Relaxed structures: Mg2Mn3O8

In Mg2Mn3O8, a fraction x of the Mg atoms was replaced by Co. Every composition used one cell of 26 atoms with 4 of these sites, and the atoms and the lattice relaxed.

Mg2Mn3O8 (P63mc), spin-polarized, relaxed in PBEsol (our DFT code):
{"group": "P6_3mc", "cell": {"a": 5.723, "c": 9.266}, "sites": [["Mg", "2b", "1/3", "2/3", 0.0209], ["Mg", "2b", "1/3", "2/3", 0.4175], ["Mn", "6c", 0.1637, 0.3273, 0.6966], ["O", "2a", 0, 0, 0.0912], ["O", "2b", "1/3", "2/3", 0.8046], ["O", "6c", 0.0375, 0.5188, 0.5797], ["O", "6c", 0.1585, 0.3169, 0.2982]]}

Mg2Mn3O8 (P63mc), spin-polarized, relaxed in BEEF-vdW (VASP):
{"group": "P6_3mc", "cell": {"a": 5.814, "c": 9.388}, "sites": [["Mg", "2b", "1/3", "2/3", 0.0214], ["Mg", "2b", "1/3", "2/3", 0.4182], ["Mn", "6c", 0.1637, 0.3274, 0.6968], ["O", "2a", 0, 0, 0.0913], ["O", "2b", "1/3", "2/3", 0.8053], ["O", "6c", 0.0366, 0.5183, 0.5788], ["O", "6c", 0.159, 0.3181, 0.2983]]}

Mg2Mn3O8 (P63mc), spin-polarized, relaxed in r2SCAN (our DFT code):
{"group": "P6_3mc", "cell": {"a": 5.731, "c": 9.27}, "sites": [["Mg", "2b", "1/3", "2/3", 0.0205], ["Mg", "2b", "1/3", "2/3", 0.4175], ["Mn", "6c", 0.1637, 0.3273, 0.6967], ["O", "2a", 0, 0, 0.0911], ["O", "2b", "1/3", "2/3", 0.805], ["O", "6c", 0.0366, 0.5183, 0.5794], ["O", "6c", 0.1588, 0.3176, 0.2985]]}

Mg2Mn3O8 (P63mc), spin-polarized, relaxed in r2SCAN0 (our DFT code):
{"group": "P6_3mc", "cell": {"a": 5.687, "c": 9.225}, "sites": [["Mg", "2b", "1/3", "2/3", 0.0199], ["Mg", "2b", "1/3", "2/3", 0.4169], ["Mn", "6c", 0.1637, 0.3274, 0.6967], ["O", "2a", 0, 0, 0.0923], ["O", "2b", "1/3", "2/3", 0.8044], ["O", "6c", 0.0366, 0.5183, 0.5802], ["O", "6c", 0.1586, 0.3172, 0.2979]]}

Mg2Mn3O8 (P63mc), spin-polarized, relaxed in HSE06 (our DFT code):
{"group": "P6_3mc", "cell": {"a": 5.716, "c": 9.29}, "sites": [["Mg", "2b", "1/3", "2/3", 0.0203], ["Mg", "2b", "1/3", "2/3", 0.4172], ["Mn", "6c", 0.1637, 0.3274, 0.6967], ["O", "2a", 0, 0, 0.0928], ["O", "2b", "1/3", "2/3", 0.8043], ["O", "6c", 0.037, 0.5185, 0.5803], ["O", "6c", 0.1585, 0.317, 0.2973]]}

Mg3CoMn6O16 (P3m1), spin-polarized, not the ground state, relaxed in BEEF-vdW (VASP):
{"group": "P3m1", "cell": {"a": 5.811, "c": 9.385}, "sites": [["Co", "1b", "1/3", "2/3", 0.0209], ["Mg", "1b", "1/3", "2/3", 0.4189], ["Mg", "1c", "2/3", "1/3", 0.5209], ["Mg", "1c", "2/3", "1/3", 0.9148], ["Mn", "3d", 0.1635, 0.3269, 0.697], ["Mn", "3d", 0.326, 0.163, 0.1974], ["O", "1a", 0, 0, 0.0919], ["O", "1a", 0, 0, 0.5912], ["O", "1b", "1/3", "2/3", 0.8073], ["O", "1c", "2/3", "1/3", 0.3044], ["O", "3d", 0.0365, 0.5183, 0.5793], ["O", "3d", 0.1588, 0.3176, 0.2994], ["O", "3d", 0.3178, 0.1589, 0.7984], ["O", "3d", 0.5171, 0.0342, 0.0769]]}

Mg3CoMn6O16 (P3m1), spin-polarized, not the ground state, relaxed in r2SCAN (our DFT code):
{"group": "P3m1", "cell": {"a": 5.73, "c": 9.26}, "sites": [["Co", "1b", "1/3", "2/3", 0.0202], ["Mg", "1b", "1/3", "2/3", 0.4179], ["Mg", "1c", "2/3", "1/3", 0.5204], ["Mg", "1c", "2/3", "1/3", 0.9151], ["Mn", "3d", 0.1635, 0.327, 0.6969], ["Mn", "3d", 0.3263, 0.1631, 0.1971], ["O", "1a", 0, 0, 0.0914], ["O", "1a", 0, 0, 0.591], ["O", "1b", "1/3", "2/3", 0.8067], ["O", "1c", "2/3", "1/3", 0.3043], ["O", "3d", 0.0367, 0.5183, 0.5798], ["O", "3d", 0.1587, 0.3175, 0.2991], ["O", "3d", 0.3174, 0.1587, 0.7987], ["O", "3d", 0.5175, 0.0349, 0.0779]]}

Mg3CoMn6O16 (P3m1), spin-polarized, not the ground state, relaxed in r2SCAN0 (our DFT code):
{"group": "P3m1", "cell": {"a": 5.691, "c": 9.235}, "sites": [["Co", "1b", "1/3", "2/3", 0.019], ["Mg", "1b", "1/3", "2/3", 0.417], ["Mg", "1c", "2/3", "1/3", 0.5201], ["Mg", "1c", "2/3", "1/3", 0.9158], ["Mn", "3d", 0.1636, 0.3272, 0.6962], ["Mn", "3d", 0.3268, 0.1634, 0.1976], ["O", "1a", 0, 0, 0.0933], ["O", "1a", 0, 0, 0.5921], ["O", "1b", "1/3", "2/3", 0.8034], ["O", "1c", "2/3", "1/3", 0.3046], ["O", "3d", 0.0367, 0.5184, 0.58], ["O", "3d", 0.1585, 0.3171, 0.2985], ["O", "3d", 0.3173, 0.1586, 0.7974], ["O", "3d", 0.5188, 0.0376, 0.0804]]}

Mg3CoMn6O16 (P3m1), spin-polarized, not the ground state, relaxed in HSE06 (our DFT code):
{"group": "P3m1", "cell": {"a": 5.718, "c": 9.299}, "sites": [["Co", "1b", "1/3", "2/3", 0.0193], ["Mg", "1b", "1/3", "2/3", 0.4174], ["Mg", "1c", "2/3", "1/3", 0.5206], ["Mg", "1c", "2/3", "1/3", 0.9158], ["Mn", "3d", 0.1636, 0.3271, 0.6963], ["Mn", "3d", 0.3267, 0.1633, 0.1976], ["O", "1a", 0, 0, 0.0938], ["O", "1a", 0, 0, 0.5926], ["O", "1b", "1/3", "2/3", 0.8038], ["O", "1c", "2/3", "1/3", 0.3043], ["O", "3d", 0.0371, 0.5185, 0.5802], ["O", "3d", 0.1583, 0.3166, 0.2982], ["O", "3d", 0.317, 0.1585, 0.7968], ["O", "3d", 0.5187, 0.0373, 0.0803]]}

MgCoMn3O8 (P63mc), spin-polarized, not the ground state, relaxed in BEEF-vdW (VASP):
{"group": "P6_3mc", "cell": {"a": 5.808, "c": 9.377}, "sites": [["Co", "2b", "1/3", "2/3", 0.0212], ["Mg", "2b", "1/3", "2/3", 0.4154], ["Mn", "6c", 0.1628, 0.3257, 0.6976], ["O", "2a", 0, 0, 0.0917], ["O", "2b", "1/3", "2/3", 0.8065], ["O", "6c", 0.0346, 0.5173, 0.5774], ["O", "6c", 0.1587, 0.3175, 0.2993]]}

MgCoMn3O8 (P63mc), spin-polarized, not the ground state, relaxed in r2SCAN (our DFT code):
{"group": "P6_3mc", "cell": {"a": 5.729, "c": 9.251}, "sites": [["Co", "2b", "1/3", "2/3", 0.0205], ["Mg", "2b", "1/3", "2/3", 0.4155], ["Mn", "6c", 0.163, 0.326, 0.6973], ["O", "2a", 0, 0, 0.0913], ["O", "2b", "1/3", "2/3", 0.806], ["O", "6c", 0.0352, 0.5176, 0.5783], ["O", "6c", 0.1587, 0.3174, 0.2992]]}

MgCoMn3O8 (P63mc), spin-polarized, not the ground state, relaxed in r2SCAN0 (our DFT code):
{"group": "P6_3mc", "cell": {"a": 5.694, "c": 9.245}, "sites": [["Co", "2b", "1/3", "2/3", 0.0192], ["Mg", "2b", "1/3", "2/3", 0.4158], ["Mn", "6c", 0.1633, 0.3266, 0.6971], ["O", "2a", 0, 0, 0.093], ["O", "2b", "1/3", "2/3", 0.8036], ["O", "6c", 0.0378, 0.5189, 0.5802], ["O", "6c", 0.1585, 0.3171, 0.298]]}

MgCoMn3O8 (P63mc), spin-polarized, not the ground state, relaxed in HSE06 (our DFT code):
{"group": "P6_3mc", "cell": {"a": 5.72, "c": 9.309}, "sites": [["Co", "2b", "1/3", "2/3", 0.0195], ["Mg", "2b", "1/3", "2/3", 0.4159], ["Mn", "6c", 0.1632, 0.3264, 0.6972], ["O", "2a", 0, 0, 0.0935], ["O", "2b", "1/3", "2/3", 0.8037], ["O", "6c", 0.0374, 0.5187, 0.5802], ["O", "6c", 0.1583, 0.3167, 0.2976]]}

MgCo3Mn6O16 (P3m1), spin-polarized, not the ground state, relaxed in BEEF-vdW (VASP):
{"group": "P3m1", "cell": {"a": 5.775, "c": 9.23}, "sites": [["Co", "1a", 0, 0, 0.5199], ["Co", "1c", "2/3", "1/3", 0.0193], ["Co", "1c", "2/3", "1/3", 0.4189], ["Mg", "1a", 0, 0, 0.9179], ["Mn", "3d", 0.0085, 0.5042, 0.6921], ["Mn", "3d", 0.1693, 0.3385, 0.2041], ["O", "1a", 0, 0, 0.3096], ["O", "1b", "1/3", "2/3", 0.0994], ["O", "1b", "1/3", "2/3", 0.5844], ["O", "1c", "2/3", "1/3", 0.803], ["O", "3d", 0.0056, 0.5028, 0.3116], ["O", "3d", 0.1723, 0.3447, 0.7944], ["O", "3d", 0.3004, 0.1502, 0.0806], ["O", "3d", 0.3743, 0.1872, 0.5649]]}

MgCo3Mn6O16 (P3m1), spin-polarized, not the ground state, relaxed in r2SCAN (our DFT code):
{"group": "P3m1", "cell": {"a": 5.733, "c": 9.223}, "sites": [["Co", "1a", 0, 0, 0.5201], ["Co", "1c", "2/3", "1/3", 0.0206], ["Co", "1c", "2/3", "1/3", 0.4101], ["Mg", "1a", 0, 0, 0.9159], ["Mn", "3d", 0.0076, 0.5038, 0.6967], ["Mn", "3d", 0.1699, 0.3397, 0.1982], ["O", "1a", 0, 0, 0.3066], ["O", "1b", "1/3", "2/3", 0.0939], ["O", "1b", "1/3", "2/3", 0.5905], ["O", "1c", "2/3", "1/3", 0.8055], ["O", "3d", 0.0125, 0.5062, 0.3018], ["O", "3d", 0.1742, 0.3484, 0.7985], ["O", "3d", 0.2983, 0.1492, 0.0785], ["O", "3d", 0.3696, 0.1848, 0.577]]}

MgCo3Mn6O16 (P3m1), spin-polarized, not the ground state, relaxed in r2SCAN0 (our DFT code):
{"group": "P3m1", "cell": {"a": 5.7, "c": 9.258}, "sites": [["Co", "1a", 0, 0, 0.5183], ["Co", "1c", "2/3", "1/3", 0.0189], ["Co", "1c", "2/3", "1/3", 0.4122], ["Mg", "1a", 0, 0, 0.9158], ["Mn", "3d", 0.007, 0.5035, 0.6976], ["Mn", "3d", 0.1698, 0.3395, 0.1966], ["O", "1a", 0, 0, 0.3032], ["O", "1b", "1/3", "2/3", 0.0936], ["O", "1b", "1/3", "2/3", 0.5936], ["O", "1c", "2/3", "1/3", 0.8037], ["O", "3d", 0.0167, 0.5083, 0.2981], ["O", "3d", 0.1748, 0.3495, 0.7984], ["O", "3d", 0.2957, 0.1478, 0.08], ["O", "3d", 0.3703, 0.1852, 0.5812]]}

MgCo3Mn6O16 (P3m1), spin-polarized, not the ground state, relaxed in HSE06 (our DFT code):
{"group": "P3m1", "cell": {"a": 5.725, "c": 9.316}, "sites": [["Co", "1a", 0, 0, 0.5187], ["Co", "1c", "2/3", "1/3", 0.0193], ["Co", "1c", "2/3", "1/3", 0.4122], ["Mg", "1a", 0, 0, 0.916], ["Mn", "3d", 0.0072, 0.5036, 0.6975], ["Mn", "3d", 0.1698, 0.3396, 0.197], ["O", "1a", 0, 0, 0.3035], ["O", "1b", "1/3", "2/3", 0.0945], ["O", "1b", "1/3", "2/3", 0.5939], ["O", "1c", "2/3", "1/3", 0.8038], ["O", "3d", 0.0163, 0.5081, 0.2981], ["O", "3d", 0.1749, 0.3498, 0.7978], ["O", "3d", 0.296, 0.148, 0.08], ["O", "3d", 0.3704, 0.1852, 0.5808]]}

Co2Mn3O8 (P63mc), spin-polarized, not the ground state, relaxed in BEEF-vdW (VASP):
{"group": "P6_3mc", "cell": {"a": 5.751, "c": 9.084}, "sites": [["Co", "2b", "1/3", "2/3", 0.0202], ["Co", "2b", "1/3", "2/3", 0.4205], ["Mn", "6c", 0.1634, 0.3268, 0.6993], ["O", "2a", 0, 0, 0.0913], ["O", "2b", "1/3", "2/3", 0.8067], ["O", "6c", 0.0394, 0.5197, 0.5684], ["O", "6c", 0.1658, 0.3317, 0.3053]]}
